Relaxed structures: PdNiSn

In PdNiSn, a fraction x of the Sn atoms was replaced by Ge. Every composition used one cell of 12 atoms with 4 of these sites, and the atoms and the lattice relaxed.

PdNiSn (P21/m), relaxed in PBEsol:
{"group": "P2_1/m", "cell": {"a": 3.901, "b": 3.784, "c": 6.309, "beta": 100.27}, "sites": [["Ni", "2e", 0.2481, 0.75, 0.4955], ["Pd", "2e", 0.1546, 0.25, 0.1671], ["Sn", "2e", 0.3308, 0.25, 0.7718]]}

PdNiSn (P21/m), relaxed in HSE06:
{"group": "P2_1/m", "cell": {"a": 3.885, "b": 3.748, "c": 6.483, "beta": 97.97}, "sites": [["Ni", "2e", 0.25, 0.75, 0.4948], ["Pd", "2e", 0.171, 0.25, 0.1598], ["Sn", "2e", 0.3116, 0.25, 0.7622]]}

Pd4Ni4Sn3Ge (Cm), relaxed in PBEsol:
{"group": "Cm", "cell": {"a": 7.662, "b": 7.467, "c": 6.863, "beta": 114.71}, "sites": [["Ge", "2a", 0.4001, 0, 0.249], ["Ni", "2a", 0.2362, 0.5, 0.4832], ["Ni", "2a", 0.2501, 0, 0.4915], ["Ni", "4b", 0.4982, 0.2454, 0.4955], ["Pd", "2a", 0.1163, 0.5, 0.8319], ["Pd", "2a", 0.1487, 0, 0.8594], ["Pd", "4b", 0.1256, 0.2524, 0.1673], ["Sn", "2a", 0.4006, 0.5, 0.225], ["Sn", "4b", 0.3502, 0.2578, 0.7672]]}

Pd2Ni2SnGe (P-1), relaxed in PBEsol:
{"group": "P-1", "cell": {"a": 5.156, "b": 5.3, "c": 7.197, "alpha": 72.22, "beta": 69.02, "gamma": 89.89}, "sites": [["Ge", "2i", 0.1298, 0.3861, 0.7409], ["Ni", "2i", 0.0025, 0.2602, 0.496], ["Ni", "2i", 0.498, 0.7395, 0.5045], ["Pd", "2i", 0.0649, 0.8072, 0.8709], ["Pd", "2i", 0.4176, 0.6244, 0.1642], ["Sn", "2i", 0.3818, 0.0928, 0.2361]]}

Pd2Ni2SnGe (P-1), relaxed in HSE06:
{"group": "P-1", "cell": {"a": 5.196, "b": 5.263, "c": 7.385, "alpha": 110.23, "beta": 110.49, "gamma": 90.42}, "sites": [["Ge", "2i", 0.1305, 0.3814, 0.2614], ["Ni", "2i", 0.0008, 0.2618, 0.5015], ["Ni", "2i", 0.4997, 0.261, 0.4999], ["Pd", "2i", 0.063, 0.8119, 0.1268], ["Pd", "2i", 0.4216, 0.6656, 0.8429], ["Sn", "2i", 0.3769, 0.1217, 0.7534]]}

Pd4Ni4SnGe3 (Fmm2), relaxed in PBEsol:
{"group": "Fmm2", "cell": {"a": 7.254, "b": 7.274, "c": 12.633}, "sites": [["Ge", "4a", 0, 0, 0.1288], ["Ge", "8b", 0.25, 0.25, 0.3729], ["Ni", "8c", 0, 0.2453, 0.2543], ["Ni", "8d", 0.2453, 0, 0.2547], ["Pd", "4a", 0, 0, 0.4198], ["Pd", "4a", 0, 0, 0.9312], ["Pd", "8b", 0.25, 0.25, 0.0666], ["Sn", "4a", 0, 0, 0.6231]]}

Pd4Ni4SnGe3 (Fmm2), relaxed in HSE06:
{"group": "Fmm2", "cell": {"a": 7.269, "b": 7.3, "c": 12.671}, "sites": [["Ge", "4a", 0, 0, 0.1304], ["Ge", "8b", 0.25, 0.25, 0.3716], ["Ni", "8c", 0, 0.2453, 0.2542], ["Ni", "8d", 0.2453, 0, 0.2547], ["Pd", "4a", 0, 0, 0.4211], ["Pd", "4a", 0, 0, 0.9322], ["Pd", "8b", 0.25, 0.25, 0.0655], ["Sn", "4a", 0, 0, 0.6243]]}

PdNiGe (P21/m), relaxed in r2SCAN:
{"group": "P2_1/m", "cell": {"a": 3.616, "b": 3.607, "c": 6.208, "beta": 90.0}, "sites": [["Ge", "2e", 0.2501, 0.75, 0.7439], ["Ni", "2e", 0.2499, 0.25, 0.4998], ["Pd", "2e", 0.2501, 0.75, 0.1401]]}

PdNiGe (P21/m), relaxed in PBEsol:
{"group": "P2_1/m", "cell": {"a": 3.589, "b": 3.58, "c": 6.201, "beta": 90.04}, "sites": [["Ge", "2e", 0.2503, 0.25, 0.7457], ["Ni", "2e", 0.25, 0.75, 0.4997], ["Pd", "2e", 0.2498, 0.25, 0.1403]]}

PdNiGe (P21/m), relaxed in HSE06:
{"group": "P2_1/m", "cell": {"a": 3.599, "b": 3.59, "c": 6.213, "beta": 90.02}, "sites": [["Ge", "2e", 0.2502, 0.25, 0.7431], ["Ni", "2e", 0.25, 0.75, 0.4998], ["Pd", "2e", 0.2499, 0.25, 0.1383]]}
